Relaxed structures: ScPtPdNi

One point defect at a time was put into ScPtPdNi: Ni-on-Sc antisite; Pt-on-Sc antisite; Ni vacancy. The perfect cell has 32 atoms. Its lattice was held, and the atoms relaxed.

A neutral Ni-on-Sc antisite in ScPtPdNi (Pmmm), 32-atom cell, spin-polarized, relaxed in r2SCAN:
{"group": "Fmmm", "cell": {"a": 7.908, "b": 15.104, "c": 15.75}, "sites": [["Ni", "4a", 0, 0, 0], ["Ni", "16j", 0.25, 0.25, 0.1244], ["Ni", "16n", 0.2444, 0, 0.1229], ["Pd", "16m", 0, 0.1214, 0.1227], ["Pd", "16m", 0, 0.1238, 0.3754], ["Pt", "16k", 0.25, 0.1252, 0.25], ["Pt", "16o", 0.2463, 0.1228, 0], ["Sc", "4b", 0, 0, 0.5], ["Sc", "8c", 0, 0.25, 0.25], ["Sc", "8h", 0, 0.2479, 0.5], ["Sc", "8i", 0, 0, 0.2515]]}

A neutral Ni-on-Sc antisite in ScPtPdNi (Pmmm), 32-atom cell, spin-polarized, relaxed in PBEsol:
{"group": "Fmmm", "cell": {"a": 7.848, "b": 15.11, "c": 15.517}, "sites": [["Ni", "4a", 0, 0, 0], ["Ni", "16j", 0.25, 0.25, 0.1243], ["Ni", "16n", 0.2426, 0, 0.1218], ["Pd", "16m", 0, 0.1225, 0.1234], ["Pd", "16m", 0, 0.1241, 0.3757], ["Pt", "16k", 0.25, 0.1249, 0.25], ["Pt", "16o", 0.2449, 0.1218, 0], ["Sc", "4b", 0, 0, 0.5], ["Sc", "8c", 0, 0.25, 0.25], ["Sc", "8h", 0, 0.2481, 0.5], ["Sc", "8i", 0, 0, 0.2514]]}

A neutral Pt-on-Sc antisite in ScPtPdNi (Pmmm), 32-atom cell, spin-polarized, relaxed in r2SCAN:
{"group": "Fmmm", "cell": {"a": 7.908, "b": 15.104, "c": 15.75}, "sites": [["Ni", "16j", 0.25, 0.25, 0.1248], ["Ni", "16n", 0.2427, 0, 0.1218], ["Pd", "16m", 0, 0.1237, 0.3752], ["Pd", "16m", 0, 0.1255, 0.1246], ["Pt", "4a", 0, 0, 0], ["Pt", "16k", 0.25, 0.1248, 0.25], ["Pt", "16o", 0.2492, 0.1249, 0], ["Sc", "4b", 0, 0, 0.5], ["Sc", "8c", 0, 0.25, 0.25], ["Sc", "8h", 0, 0.2487, 0.5], ["Sc", "8i", 0, 0, 0.2511]]}

A neutral Pt-on-Sc antisite in ScPtPdNi (Pmmm), 32-atom cell, spin-polarized, relaxed in PBEsol:
{"group": "Fmmm", "cell": {"a": 7.848, "b": 15.11, "c": 15.517}, "sites": [["Ni", "16j", 0.25, 0.25, 0.1248], ["Ni", "16n", 0.2425, 0, 0.1216], ["Pd", "16m", 0, 0.124, 0.3752], ["Pd", "16m", 0, 0.1251, 0.1246], ["Pt", "4a", 0, 0, 0], ["Pt", "16k", 0.25, 0.1248, 0.25], ["Pt", "16o", 0.2487, 0.1247, 0], ["Sc", "4b", 0, 0, 0.5], ["Sc", "8c", 0, 0.25, 0.25], ["Sc", "8h", 0, 0.2489, 0.5], ["Sc", "8i", 0, 0, 0.251]]}

A neutral Ni vacancy in ScPtPdNi (Pmmm), 32-atom cell, spin-polarized, relaxed in r2SCAN:
{"group": "Fmmm", "cell": {"a": 7.908, "b": 15.104, "c": 15.75}, "sites": [["Ni", "4a", 0, 0, 0], ["Ni", "8c", 0, 0.25, 0.25], ["Ni", "8h", 0, 0.2497, 0.5], ["Ni", "8i", 0, 0, 0.2496], ["Pd", "16k", 0.25, 0.1231, 0.25], ["Pd", "16o", 0.248, 0.1265, 0.5], ["Pt", "16m", 0, 0.1236, 0.1246], ["Pt", "16m", 0, 0.128, 0.3743], ["Sc", "16j", 0.25, 0.25, 0.126], ["Sc", "16n", 0.2443, 0, 0.3775]]}

A neutral Ni vacancy in ScPtPdNi (Pmmm), 32-atom cell, spin-polarized, relaxed in PBEsol:
{"group": "Fmmm", "cell": {"a": 7.848, "b": 15.11, "c": 15.517}, "sites": [["Ni", "4a", 0, 0, 0], ["Ni", "8c", 0, 0.25, 0.25], ["Ni", "8h", 0, 0.2499, 0.5], ["Ni", "8i", 0, 0, 0.2492], ["Pd", "16k", 0.25, 0.123, 0.25], ["Pd", "16o", 0.2482, 0.1268, 0.5], ["Pt", "16m", 0, 0.1231, 0.1245], ["Pt", "16m", 0, 0.1281, 0.3744], ["Sc", "16j", 0.25, 0.25, 0.1265], ["Sc", "16n", 0.2429, 0, 0.3777]]}
